Relaxed structures: Ga3BP4

One point defect at a time was put into Ga3BP4: B interstitial; P interstitial. The perfect cell has 32 atoms. Its lattice was held, and the atoms relaxed.

A neutral B interstitial in Ga3BP4 (Amm2), 32-atom cell, relaxed in r2SCAN:
{"group": "C2", "cell": {"a": 16.519, "b": 10.531, "c": 7.399, "beta": 116.61}, "sites": [["B", "2a", 0, 0.5065, 0], ["B", "4c", 0.0446, 0.9933, 0.6058], ["B", "4c", 0.2378, 0.5025, 0.2384], ["Ga", "2a", 0, 0.9984, 0], ["Ga", "2b", 0, 0.5023, 0.5], ["Ga", "4c", 0.1205, 0.2435, 0.3781], ["Ga", "4c", 0.1259, 0.7487, 0.8831], ["Ga", "4c", 0.1282, 0.7524, 0.3859], ["Ga", "4c", 0.1324, 0.2559, 0.8934], ["Ga", "4c", 0.2486, 0.5012, 0.7467], ["P", "4c", 0.0018, 0.6185, 0.2323], ["P", "4c", 0.0127, 0.1164, 0.7546], ["P", "4c", 0.1196, 0.3974, 0.1274], ["P", "4c", 0.124, 0.3735, 0.6274], ["P", "4c", 0.1259, 0.8757, 0.1318], ["P", "4c", 0.1493, 0.8923, 0.6608], ["P", "4c", 0.2464, 0.6121, 0.0195], ["P", "4c", 0.2494, 0.1142, 0.5231]]}

A neutral B interstitial in Ga3BP4 (Amm2), 32-atom cell, relaxed in PBEsol:
{"group": "C2", "cell": {"a": 16.438, "b": 10.501, "c": 7.379, "beta": 116.67}, "sites": [["B", "2a", 0, 0.5064, 0], ["B", "4c", 0.0455, 0.993, 0.6058], ["B", "4c", 0.2369, 0.5025, 0.2385], ["Ga", "2a", 0, 0.9995, 0], ["Ga", "2b", 0, 0.5028, 0.5], ["Ga", "4c", 0.1203, 0.2433, 0.3783], ["Ga", "4c", 0.1258, 0.7489, 0.8821], ["Ga", "4c", 0.1283, 0.7525, 0.386], ["Ga", "4c", 0.1331, 0.2565, 0.8955], ["Ga", "4c", 0.2485, 0.5018, 0.7468], ["P", "4c", 0.0019, 0.6178, 0.2312], ["P", "4c", 0.0131, 0.1164, 0.753], ["P", "4c", 0.1191, 0.3983, 0.1282], ["P", "4c", 0.124, 0.3733, 0.628], ["P", "4c", 0.1258, 0.8757, 0.1313], ["P", "4c", 0.1506, 0.8923, 0.661], ["P", "4c", 0.2464, 0.6112, 0.0209], ["P", "4c", 0.2495, 0.1136, 0.5241]]}

A neutral P interstitial in Ga3BP4 (Amm2), 32-atom cell, spin-polarized, relaxed in r2SCAN:
{"group": "Imm2", "cell": {"a": 7.399, "b": 14.769, "c": 10.531}, "sites": [["B", "4d", 0, 0.1199, 0.0008], ["B", "4d", 0, 0.3508, 0.984], ["Ga", "4c", 0.2377, 0, 0.7541], ["Ga", "4c", 0.2455, 0.5, 0.7507], ["Ga", "4d", 0, 0.1274, 0.4922], ["Ga", "4d", 0, 0.3756, 0.4944], ["Ga", "8e", 0.2475, 0.2526, 0.2439], ["P", "2a", 0, 0, 0.1087], ["P", "2a", 0, 0, 0.615], ["P", "2b", 0, 0.5, 0.6214], ["P", "4d", 0, 0.2375, 0.0986], ["P", "4d", 0, 0.2501, 0.6206], ["P", "4d", 0, 0.4284, 0.1324], ["P", "8e", 0.2221, 0.1248, 0.8869], ["P", "8e", 0.2276, 0.3704, 0.8791]]}

A neutral P interstitial in Ga3BP4 (Amm2), 32-atom cell, spin-polarized, relaxed in PBEsol:
{"group": "Imm2", "cell": {"a": 7.379, "b": 14.689, "c": 10.501}, "sites": [["B", "4d", 0, 0.1192, 0.0017], ["B", "4d", 0, 0.3506, 0.984], ["Ga", "4c", 0.2376, 0, 0.7529], ["Ga", "4c", 0.2458, 0.5, 0.7508], ["Ga", "4d", 0, 0.1278, 0.4908], ["Ga", "4d", 0, 0.3757, 0.4935], ["Ga", "8e", 0.2467, 0.2535, 0.2435], ["P", "2a", 0, 0, 0.1086], ["P", "2a", 0, 0, 0.6135], ["P", "2b", 0, 0.5, 0.6214], ["P", "4d", 0, 0.2374, 0.0978], ["P", "4d", 0, 0.2501, 0.6206], ["P", "4d", 0, 0.4268, 0.1353], ["P", "8e", 0.2206, 0.1245, 0.8879], ["P", "8e", 0.2264, 0.3701, 0.8792]]}
